Computed properties of BeZnS2 (Pmc21)

This crystal was modelled from BeZnTe2 (Pmc21) by replacing Te by S.

Method
Structure relaxed by r2SCAN in our DFT code. Relaxed separately: the hybrid HSE06 (VASP) and PBEsol (our DFT code).

Computing times, on virtual CPUs of a shared AMD EPYC server
Method | k-points | One run
r2SCAN (our DFT code) | 7×4×4 | 35 s on 1 CPU
PBEsol (our DFT code) | 7×4×4 | 26 s on 1 CPU
r2SCAN+rVV10 (VASP) | 7×4×4 | not given
LMBJ (VASP) | 7×4×4 | not given
HSE06 (VASP) | 4×3×3 | not given
HSEsol (VASP) | 4×3×3 | not given
One run is the wall time to compute the 8-atom cell from scratch, at fixed geometry with those k-points, plus any analysis of its bands, orbitals and charges, which differs between methods. Semilocal runs correct the energies, forces and stresses of HSE06 (VASP) and HSEsol (VASP) for a coarse k-mesh, and a single run's time leaves them out.

The formation energy's elemental references include the S8 molecule. For the thermal conductivity, force constants were fitted to randomly displaced supercells, with k-meshes of their own, for the phonons' Boltzmann equation with three-phonon, four-phonon and isotope scattering. The crystal is perfect, ordered and at its 0 K volume, and conduction and scattering by electrons are left out. With r2SCAN or PBEsol, half of about 90 measured crystals came within a fifth and nine in ten within a factor of 2, not counting the softest and most anharmonic, for which no value is given. A random alloy can conduct several times less than an ordered one, and tens of times less if its masses differ widely. A learned potential lacks long-range dipole forces, and is typically 10 to 25% from DFT. The HSE06 k-mesh is coarse, which can put its gap about 0.05 eV off.

Structure
The crystal is orthorhombic (Pmc21). Its primitive cell in POSCAR format:
BeZnS2
1.0
3.6004 0 0
0 6.2976 0
0 0 5.9567
Be Zn S
2 2 4
Direct
0.5 0.34 0.5034
0.5 0.66 0.0034
0 0.1715 0
0 0.8285 0.5
0 0.1832 0.6101
0 0.8168 0.1101
0.5 0.3544 0.1471
0.5 0.6456 0.6471

Properties
Property | r2SCAN | HSE06 | PBEsol
Band gap (eV) | 3.70 | 4.36 | 3.12
Formation energy (eV/atom) | −1.094 | −1.030 | −0.949
Volume per atom (Å³) | 16.88 | 16.95 | 16.55
Mean lattice thermal conductivity at 300 K (W/(m K)) | 22.7 | n/a | 24.1

In r2SCAN the gap is indirect; the valence edge is mainly S p.

Stability
At 0 K, r2SCAN finds no imaginary vibration at the zone centre.